Relaxed structures: Co2Ge

In Co2Ge, one Ge atom in 8 was replaced by Al or In. All runs used one cell of 24 atoms, in which the atoms and the lattice relaxed.

Co2Ge (P4/nmm), spin-polarized, relaxed in PBEsol:
{"group": "P4/nmm", "origin": 2, "cell": {"a": 3.491, "c": 5.828}, "sites": [["Co", "2a", 0.25, 0.75, 0], ["Co", "2c", 0.25, 0.25, 0.3257], ["Ge", "2c", 0.25, 0.25, 0.7232]]}

Co2Ge (P4/nmm), spin-polarized, relaxed in HSE06 (doubtful):
{"group": "P4/nmm", "origin": 2, "cell": {"a": 3.665, "c": 5.985}, "sites": [["Co", "2a", 0.25, 0.75, 0], ["Co", "2c", 0.25, 0.25, 0.3133], ["Ge", "2c", 0.25, 0.25, 0.716]]}

Co2Ge (P4/nmm), spin-polarized, relaxed in HISS (doubtful):
{"group": "P4/nmm", "origin": 2, "cell": {"a": 3.676, "c": 5.989}, "sites": [["Co", "2a", 0.25, 0.75, 0], ["Co", "2c", 0.25, 0.25, 0.3132], ["Ge", "2c", 0.25, 0.25, 0.7179]]}

Al substituting for Ge in Co2Ge (P4/nmm), 1 in 8, spin-polarized, relaxed in PBEsol:
{"group": "I4mm", "cell": {"a": 6.982, "c": 11.666}, "sites": [["Al", "2a", 0, 0, 0.3561], ["Co", "2a", 0, 0, 0.1552], ["Co", "2a", 0, 0, 0.6628], ["Co", "4b", 0, 0.5, 0.1625], ["Co", "8c", 0.248, 0.248, 0.8387], ["Co", "8d", 0, 0.2485, 0.5], ["Co", "8d", 0, 0.2511, 0.0004], ["Ge", "2a", 0, 0, 0.8624], ["Ge", "4b", 0, 0.5, 0.3615], ["Ge", "8c", 0.2497, 0.2497, 0.1398]]}

Al substituting for Ge in Co2Ge (P4/nmm), 1 in 8, spin-polarized, relaxed in r2SCAN (doubtful):
{"group": "I4mm", "cell": {"a": 7.039, "c": 11.828}, "sites": [["Al", "2a", 0, 0, 0.3563], ["Co", "2a", 0, 0, 0.1558], ["Co", "2a", 0, 0, 0.6618], ["Co", "4b", 0, 0.5, 0.161], ["Co", "8c", 0.2488, 0.2488, 0.8394], ["Co", "8d", 0, 0.2484, 0.5003], ["Co", "8d", 0, 0.2513, 0], ["Ge", "2a", 0, 0, 0.8612], ["Ge", "4b", 0, 0.5, 0.3599], ["Ge", "8c", 0.2491, 0.2491, 0.1411]]}

Al substituting for Ge in Co2Ge (P4/nmm), 1 in 8, spin-polarized, relaxed in HSE06 (doubtful):
{"group": "I4mm", "cell": {"a": 7.33, "c": 11.936}, "sites": [["Al", "2a", 0, 0, 0.356], ["Co", "2a", 0, 0, 0.152], ["Co", "2a", 0, 0, 0.6569], ["Co", "4b", 0, 0.5, 0.1565], ["Co", "8c", 0.2488, 0.2488, 0.8442], ["Co", "8d", 0, 0.2491, 0.5001], ["Co", "8d", 0, 0.25, 0.9997], ["Ge", "2a", 0, 0, 0.8585], ["Ge", "4b", 0, 0.5, 0.3586], ["Ge", "8c", 0.2479, 0.2479, 0.1425]]}

In substituting for Ge in Co2Ge (P4/nmm), 1 in 8, spin-polarized, relaxed in PBEsol:
{"group": "I4mm", "cell": {"a": 7.019, "c": 11.793}, "sites": [["Co", "2a", 0, 0, 0.1372], ["Co", "2a", 0, 0, 0.666], ["Co", "4b", 0, 0.5, 0.1632], ["Co", "8c", 0.2378, 0.2378, 0.8385], ["Co", "8d", 0, 0.2516, 0.5028], ["Co", "8d", 0, 0.2551, 0.0019], ["Ge", "2a", 0, 0, 0.8672], ["Ge", "4b", 0, 0.5, 0.3612], ["Ge", "8c", 0.2494, 0.2494, 0.641], ["In", "2a", 0, 0, 0.3443]]}

In substituting for Ge in Co2Ge (P4/nmm), 1 in 8, spin-polarized, relaxed in r2SCAN (doubtful):
{"group": "I4mm", "cell": {"a": 7.083, "c": 12.036}, "sites": [["Co", "2a", 0, 0, 0.1335], ["Co", "2a", 0, 0, 0.6649], ["Co", "4b", 0, 0.5, 0.1608], ["Co", "8c", 0.238, 0.238, 0.8419], ["Co", "8d", 0, 0.2475, 0.5016], ["Co", "8d", 0, 0.2582, 0.0017], ["Ge", "2a", 0, 0, 0.867], ["Ge", "4b", 0, 0.5, 0.3577], ["Ge", "8c", 0.2493, 0.2493, 0.6446], ["In", "2a", 0, 0, 0.3386]]}

In substituting for Ge in Co2Ge (P4/nmm), 1 in 8, spin-polarized, relaxed in HSE06 (doubtful):
{"group": "I4mm", "cell": {"a": 7.388, "c": 12.049}, "sites": [["Co", "2a", 0, 0, 0.1364], ["Co", "2a", 0, 0, 0.6606], ["Co", "4b", 0, 0.5, 0.1573], ["Co", "8c", 0.2404, 0.2404, 0.8445], ["Co", "8d", 0, 0.2536, 0.5026], ["Co", "8d", 0, 0.2547, 0.0004], ["Ge", "2a", 0, 0, 0.8635], ["Ge", "4b", 0, 0.5, 0.3589], ["Ge", "8c", 0.2478, 0.2478, 0.143], ["In", "2a", 0, 0, 0.3454]]}

In substituting for Ge in Co2Ge (P4/nmm), 1 in 8, spin-polarized, relaxed in HISS (doubtful):
{"group": "I4mm", "cell": {"a": 7.404, "c": 12.526}, "sites": [["Co", "2a", 0, 0, 0.1411], ["Co", "2a", 0, 0, 0.6718], ["Co", "4b", 0, 0.5, 0.1585], ["Co", "8c", 0.2318, 0.2318, 0.8354], ["Co", "8d", 0, 0.2521, 0.0025], ["Co", "8d", 0, 0.2595, 0.5035], ["Ge", "2a", 0, 0, 0.8738], ["Ge", "4b", 0, 0.5, 0.3606], ["Ge", "8c", 0.2483, 0.2483, 0.1402], ["In", "2a", 0, 0, 0.3483]]}
